Ti2PtN (R-3m)

Ti2PtN was built from Ti2RhN (R-3m) by replacing Rh by Pt.

The geometry is from r2SCAN (our DFT code, 500 eV cutoff) under symmetry constraints. Values from the hybrid HSE06 (our DFT code) follow a separate relaxation.

Computing times, on virtual CPUs of a shared AMD EPYC server
Method | k-points | One run
r2SCAN (our DFT code) | 14×14×14 | 40 s on 1 CPU
r2SCAN+SOC (our DFT code) | 14×14×14 | 2.6 min on 2 CPUs
HISS (our DFT code) | 11×11×11 | 35 s on 6 CPUs
HSE06 (our DFT code) | 11×11×11 | 33 s on 6 CPUs
RPA@r2SCAN (VASP) | n/a | not given
One run is the wall time to compute the 4-atom cell from scratch, at fixed geometry with those k-points, plus any analysis of its bands, orbitals and charges, which differs between methods. The RPA's time for a cell covers about twenty starts of its program, on the primitive cell and several k-meshes, which count as one run.

The plasma energy is the unscreened one, from the bands' slopes on the Fermi surface, which was sampled on a fine grid of its own, and not on the k-mesh. It is not the plasmon's energy, which is shifted by transitions between bands. Among metals that have been measured, Drude fits to optical data mostly come within 10% of such values for simple and noble metals. They are up to about 40% lower for transition metals and their compounds, and lower still for strongly correlated ones. The mean over directions is a root mean square, and can be far from the value in any one direction: here the values in the basal plane and along c differ by a factor of up to 2.2. Spin-orbit coupling can matter with Pt: in tests on metals with 5d elements, it lowered the plasma energy by 5% typically and 17% at most. The resistivity is only the part that phonons cause in a perfect, ordered crystal, by the Boltzmann equation with harmonic phonons and no thermal expansion. In tests, half of 74 compounds measured 1.1 to 2 times r2SCAN's value, or 1.2 to 2.1 times PBEsol's, in part from their defects. A quarter measured more, carbides often several times as much, and a few about a third less than was computed. Spin-orbit coupling is left out, and can matter with Pt: in tests with Ta, W, Re, Ir and Pt, leaving it out put the resistivity 4 to 36% low. The mean over directions is the inverse of the mean conductivity, and is near a polycrystal's value. HSE06 tends to make a metal's bands too wide and its moments too large, so a GGA is often nearer to measurement.

The crystal is trigonal (R-3m). Its primitive cell in JSON:
{"lattice_angstrom": [[-2.9527, 0.0, 0.0], [1.4763, -2.5571, 0.0], [1.4763, 0.8524, 6.708]], "species": ["N", "Ti", "Ti", "Pt"], "fractional": [[0.0, 0.5, 0.5], [0.4498, 0.2249, 0.6747], [0.5502, 0.7751, 0.3253], [0.0, 0.0, 0.0]]}

At 0 K, r2SCAN finds no imaginary vibration in a supercell of 500 atoms. The RPA's numerical error is about 5 meV per atom in a crystal with a clear gap and 15 in one without, or at times three times that, so it doesn't resolve smaller differences. In RPA@r2SCAN (VASP), at the r2SCAN geometry, this crystal's formation energy from the elements is −1.275 eV/atom.

Formation energy (eV/atom): r2SCAN gives −1.407, HSE06 gives −1.397
Volume per atom (Å³): r2SCAN gives 12.66, HSE06 gives 12.52
Resistivity from phonons at 300 K (mean over directions), in μΩ cm: r2SCAN gives 24.3
Drude plasma energy (mean over directions), in eV: r2SCAN gives 4.40

It has no band gap in r2SCAN, and the states at the Fermi level are mainly Ti d. It has none in HISS or HSE06 either.